Crystal record: InSn2Sb (I-42d)

The starting structure is a calculated one from the Alexandria database (agm002841027).

The geometry is from PBEsol (GPAW, 550 eV cutoff) under symmetry constraints. Values from the machine-learned potential SevenNet-l3i5 and r2SCAN (VASP) follow a separate relaxation.

Computing times, on virtual CPUs of a shared Intel Xeon server
Method | k-points | One run
PBEsol (GPAW) | 8×8×8 | 4.2 min on 8 CPUs
r2SCAN (VASP) | 8×8×8 | not given
mBEEF (VASP) | 8×8×8 | not given
HSE06 (VASP) | 8×8×8 | not given
SevenNet-l3i5 | n/a | under 1 s on 1 CPU
One run is the wall time to compute the 8-atom cell from scratch, at fixed geometry with those k-points, plus any analysis of its bands, orbitals and charges, which differs between methods. HSE06 (VASP) takes its exact exchange from every second k-point along each axis.

The density of states is a broadened average over interpolated bands, and can be 20% or more from the value at the Fermi level itself.

The crystal is tetragonal (I-42d). Its primitive cell in fractional coordinates:
a, b, c = 8.005, 8.005, 8.005 Å; α, β, γ = 131.81°, 131.81°, 70.53°
In 0.75 0.25 0.5
In 0 0 0
Sn 0.6326 0.625 0.5076
Sn 0.375 0.8826 0.0076
Sn 0.1174 0.125 0.4924
Sn 0.875 0.3674 0.9924
Sb 0.25 0.75 0.5
Sb 0.5 0.5 0

Method | Formation energy (eV/atom) | Volume per atom (Å³) | Density of states at E_F (states/eV per atom)
PBEsol | 0.050 | 34.91 | 0.06
SevenNet-l3i5 | 0.107 | 38.05 | n/a
r2SCAN | −0.011 | 35.84 | 0.03

It has no band gap in PBEsol.

At 0 K, SevenNet-l3i5 finds a vibration that is very soft or unstable. In PBEsol it is unstable against its elements.